Relaxed structures: Sn3SiO8

Hydrostatic pressure was applied to Sn3SiO8. The atoms and the lattice relaxed at each pressure.

Sn3SiO8 (P2/m), at 5 GPa, relaxed in r2SCAN (VASP):
{"group": "P2/m", "cell": {"a": 4.559, "b": 3.078, "c": 9.223, "beta": 91.09}, "sites": [["O", "2m", 0.27, 0, 0.133], ["O", "2m", 0.3098, 0, 0.6634], ["O", "2n", 0.179, 0.5, 0.916], ["O", "2n", 0.1982, 0.5, 0.3974], ["Si", "1a", 0, 0, 0], ["Sn", "1c", 0, 0, 0.5], ["Sn", "2n", 0.4927, 0.5, 0.2323]]}

Sn3SiO8 (P2/m), at 5 GPa, relaxed in PBEsol (VASP):
{"group": "P2/m", "cell": {"a": 4.566, "b": 3.084, "c": 9.233, "beta": 91.01}, "sites": [["O", "2m", 0.271, 0, 0.1331], ["O", "2m", 0.3106, 0, 0.6632], ["O", "2n", 0.1778, 0.5, 0.9161], ["O", "2n", 0.1977, 0.5, 0.3974], ["Si", "1a", 0, 0, 0], ["Sn", "1c", 0, 0, 0.5], ["Sn", "2n", 0.4933, 0.5, 0.2323]]}

Sn3SiO8 (P2/m), at 10 GPa, relaxed in r2SCAN (VASP):
{"group": "P2/m", "cell": {"a": 4.522, "b": 3.063, "c": 9.167, "beta": 91.06}, "sites": [["O", "2m", 0.2689, 0, 0.1336], ["O", "2m", 0.3071, 0, 0.6639], ["O", "2n", 0.18, 0.5, 0.9165], ["O", "2n", 0.2008, 0.5, 0.3981], ["Si", "1a", 0, 0, 0], ["Sn", "1c", 0, 0, 0.5], ["Sn", "2n", 0.4929, 0.5, 0.2323]]}

Sn3SiO8 (P2/m), at 10 GPa, relaxed in PBEsol (VASP):
{"group": "P2/m", "cell": {"a": 4.526, "b": 3.069, "c": 9.171, "beta": 90.98}, "sites": [["O", "2m", 0.2697, 0, 0.1338], ["O", "2m", 0.3081, 0, 0.6637], ["O", "2n", 0.179, 0.5, 0.9166], ["O", "2n", 0.2002, 0.5, 0.398], ["Si", "1a", 0, 0, 0], ["Sn", "1c", 0, 0, 0.5], ["Sn", "2n", 0.4934, 0.5, 0.2323]]}

Sn3SiO8 (P2/m), at 20 GPa, relaxed in r2SCAN (VASP):
{"group": "P2/m", "cell": {"a": 4.419, "b": 3.031, "c": 9.132, "beta": 91.04}, "sites": [["O", "2m", 0.2555, 0, 0.1403], ["O", "2m", 0.2894, 0, 0.671], ["O", "2n", 0.1919, 0.5, 0.9227], ["O", "2n", 0.2186, 0.5, 0.4051], ["Si", "1a", 0, 0, 0], ["Sn", "1c", 0, 0, 0.5], ["Sn", "2n", 0.4927, 0.5, 0.2323]]}

Sn3SiO8 (P2/m), at 20 GPa, relaxed in PBEsol (VASP):
{"group": "P2/m", "cell": {"a": 4.396, "b": 3.031, "c": 9.162, "beta": 90.99}, "sites": [["O", "2m", 0.2486, 0, 0.1442], ["O", "2m", 0.2814, 0, 0.6746], ["O", "2n", 0.1976, 0.5, 0.9262], ["O", "2n", 0.2269, 0.5, 0.4088], ["Si", "1a", 0, 0, 0], ["Sn", "1c", 0, 0, 0.5], ["Sn", "2n", 0.4928, 0.5, 0.2323]]}
